Relaxed structures: ZrHfO4

Biaxial strain was applied to ZrHfO4 in the (001) plane. Positive strain is tensile. The atoms and the rest of the lattice relaxed, so that the only stress is the imposed one.

ZrHfO4 (P-4m2), +2% biaxial strain in the (001) plane, other dimensions held, relaxed in PBE (VASP):
{"group": "P-4m2", "cell": {"a": 3.678, "c": 5.255}, "sites": [["Hf", "1c", 0.5, 0.5, 0.5], ["O", "2g", 0, 0.5, 0.3133], ["O", "2g", 0, 0.5, 0.8095], ["Zr", "1a", 0, 0, 0]]}
